Crystal record: Sc2W (I4/mmm)

This crystal was built from U2Mo (I4/mmm) by replacing Mo by W, then replacing U by Sc.

How was it computed?
Our DFT code relaxed the cell in r2SCAN, with our DFT code's soft PAW datasets, plane waves to 500 eV, Gaussian smearing of 0.1 eV. A copy was also relaxed with the hybrid HSE06 (our DFT code), PBEsol (our DFT code) and the machine-learned potential PET-MAD-S 1.6.

Computing times, on virtual CPUs of a shared Intel Xeon server
Method | k-points | One run
r2SCAN (our DFT code) | 12×12×12 | 71 s on 1 CPU
r2SCAN (VASP) | 12×12×12 | not given
PBEsol (our DFT code) | 12×12×12 | 28 s on 1 CPU
r2SCAN+SOC (our DFT code) | 12×12×12 | 3.2 min on 1 CPU
rMS-RPBEl (VASP) | 12×12×12 | not given
HSE03 (our DFT code) | 10×10×10 | 88 s on 12 CPUs
HSE06 (our DFT code) | 10×10×10 | 94 s on 12 CPUs
PET-MAD-S 1.6 | n/a | under 1 s on 1 CPU
One run is the wall time to compute the 3-atom cell from scratch, at fixed geometry with those k-points, plus any analysis of its bands, orbitals and charges, which differs between methods.

The cell's proportions changed by 30% as it relaxed. A machine-learned potential finds that this structure, once disturbed, distorts and gains at least 59 meV per atom. The Fermi velocity is from interpolated bands, which at times puts it 10 to 20% too low. HSE06 tends to make a metal's bands too wide and its moments too large, so a GGA is often nearer to measurement. The density of states is a broadened average over interpolated bands, and can be 20% or more from the value at the Fermi level itself.

What does the calculation predict?
Property | Method and value
Formation energy (eV/atom) | r2SCAN gives 0.338, HSE06 gives 0.386, PBEsol gives 0.301, PET-MAD-S 1.6 gives 0.331
Volume per atom (Å³) | r2SCAN gives 21.19, HSE06 gives 21.25, PBEsol gives 20.41, PET-MAD-S 1.6 gives 20.71
Density of states at E_F (states/eV per atom) | r2SCAN gives 1.48, HSE06 gives 1.24, PBEsol gives 1.46
Highest phonon at Γ (cm⁻¹) | PBEsol gives 232, PET-MAD-S 1.6 gives 261
Mean Fermi velocity (10⁵ m/s) | r2SCAN gives 3.1, HSE06 gives 3.6, PBEsol gives 3.1

It has no band gap in r2SCAN, and the states at the Fermi level are mainly Sc d and W d. It has none in HSE03 or HSE06 either.

What is known of its stability?
At 0 K, PBEsol finds it unstable against strain. In r2SCAN it is unstable against its elements.

Where are the atoms?
The crystal is tetragonal (I4/mmm). Its primitive cell in POSCAR format:
Sc2W
1.0
0 -3.2413 0
-3.2413 0 0
-1.6207 -1.6207 -6.0497
W Sc
1 2
Direct
0 0 0
0.3603 0.3603 0.2795
0.6397 0.6397 0.7205